Relaxed structures: SiO2

The crystal structure of SiO2 at 4 GPa was changed from P41212 to P6222, anatase or rutile. The composition was held, and the atoms and the lattice relaxed at 4 GPa within each structure's symmetry.

SiO2 (P6222), at 4 GPa, relaxed in PBEsol (Quantum ESPRESSO):
{"group": "P6_222", "cell": {"a": 5.025, "c": 5.53}, "sites": [["O", "6j", 0.2051, 0.4102, 0.5], ["Si", "3c", 0, 0.5, "2/3"]]}

SiO2 (I41/amd), at 4 GPa, relaxed in PBEsol (Quantum ESPRESSO):
{"group": "I4_1/amd", "origin": 2, "cell": {"a": 3.487, "c": 8.387}, "sites": [["O", "8e", 0, 0.25, 0.0846], ["Si", "4a", 0, 0.25, 0.875]]}
